Relaxed structures: SrBi2O6

In SrBi2O6, one Bi atom in 6 was replaced by Co or Au. All runs used one cell of 27 atoms, in which the atoms and the lattice relaxed.

Co substituting for Bi in SrBi2O6 (P-31m), 1 in 6, spin-polarized, relaxed in HSE06:
{"group": "R32", "cell": {"a": 9.403, "c": 16.16}, "sites": [["Bi", "6c", 0, 0, 0.1671], ["Bi", "9e", 0, 0.68, 0.5], ["Co", "3b", 0, 0, 0.5], ["O", "18f", 0.0714, 0.8623, 0.7591], ["O", "18f", 0.0784, 0.8952, 0.4334], ["O", "18f", 0.0974, 0.883, 0.097], ["Sr", "9d", 0, 0.3415, 0]]}

Co substituting for Bi in SrBi2O6 (P-31m), 1 in 6, spin-polarized, relaxed in PBEsol:
{"group": "R32", "cell": {"a": 9.448, "c": 15.983}, "sites": [["Bi", "6c", 0, 0, 0.1676], ["Bi", "9e", 0, 0.6811, 0.5], ["Co", "3b", 0, 0, 0.5], ["O", "18f", 0.0708, 0.8614, 0.7561], ["O", "18f", 0.0803, 0.8983, 0.4318], ["O", "18f", 0.1007, 0.8853, 0.0954], ["Sr", "9d", 0, 0.3437, 0]]}

Co substituting for Bi in SrBi2O6 (P-31m), 1 in 6, spin-polarized, relaxed in r2SCAN:
{"group": "R32", "cell": {"a": 9.447, "c": 16.076}, "sites": [["Bi", "6c", 0, 0, 0.3326], ["Bi", "9d", 0, 0.6807, 0], ["Co", "3a", 0, 0, 0], ["O", "18f", 0.0705, 0.8615, 0.2573], ["O", "18f", 0.0785, 0.8964, 0.9322], ["O", "18f", 0.0999, 0.8846, 0.5962], ["Sr", "9e", 0, 0.344, 0.5]]}

Co substituting for Bi in SrBi2O6 (P-31m), 1 in 6, spin-polarized, relaxed in r2SCAN+rVV10:
{"group": "R32", "cell": {"a": 9.428, "c": 15.894}, "sites": [["Bi", "6c", 0, 0, 0.3324], ["Bi", "9d", 0, 0.6807, 0], ["Co", "3a", 0, 0, 0], ["O", "18f", 0.07, 0.861, 0.2562], ["O", "18f", 0.0784, 0.8965, 0.9315], ["O", "18f", 0.1004, 0.885, 0.5958], ["Sr", "9e", 0, 0.345, 0.5]]}

Au substituting for Bi in SrBi2O6 (P-31m), 1 in 6, relaxed in HSE06:
{"group": "R32", "cell": {"a": 9.511, "c": 16.164}, "sites": [["Au", "3b", 0, 0, 0.5], ["Bi", "6c", 0, 0, 0.167], ["Bi", "9e", 0, 0.6733, 0.5], ["O", "18f", 0.0778, 0.8687, 0.7605], ["O", "18f", 0.0876, 0.8775, 0.0952], ["O", "18f", 0.0918, 0.8907, 0.4332], ["Sr", "9d", 0, 0.3323, 0]]}

Au substituting for Bi in SrBi2O6 (P-31m), 1 in 6, relaxed in PBEsol:
{"group": "R32", "cell": {"a": 9.563, "c": 15.99}, "sites": [["Au", "3a", 0, 0, 0], ["Bi", "6c", 0, 0, 0.3328], ["Bi", "9d", 0, 0.6735, 0], ["O", "18f", 0.078, 0.8685, 0.2578], ["O", "18f", 0.0886, 0.8782, 0.593], ["O", "18f", 0.0931, 0.8925, 0.9315], ["Sr", "9e", 0, 0.3327, 0.5]]}

Au substituting for Bi in SrBi2O6 (P-31m), 1 in 6, relaxed in r2SCAN:
{"group": "R32", "cell": {"a": 9.563, "c": 16.09}, "sites": [["Au", "3b", 0, 0, 0.5], ["Bi", "6c", 0, 0, 0.1672], ["Bi", "9e", 0, 0.6734, 0.5], ["O", "18f", 0.0778, 0.8685, 0.7589], ["O", "18f", 0.088, 0.8779, 0.0941], ["O", "18f", 0.0925, 0.8914, 0.432], ["Sr", "9d", 0, 0.3327, 0]]}

Au substituting for Bi in SrBi2O6 (P-31m), 1 in 6, relaxed in r2SCAN+rVV10:
{"group": "R32", "cell": {"a": 9.543, "c": 15.91}, "sites": [["Au", "3b", 0, 0, 0.5], ["Bi", "6c", 0, 0, 0.1675], ["Bi", "9e", 0, 0.6734, 0.5], ["O", "18f", 0.0775, 0.8682, 0.7579], ["O", "18f", 0.088, 0.878, 0.0934], ["O", "18f", 0.0926, 0.8915, 0.4313], ["Sr", "9d", 0, 0.3329, 0]]}
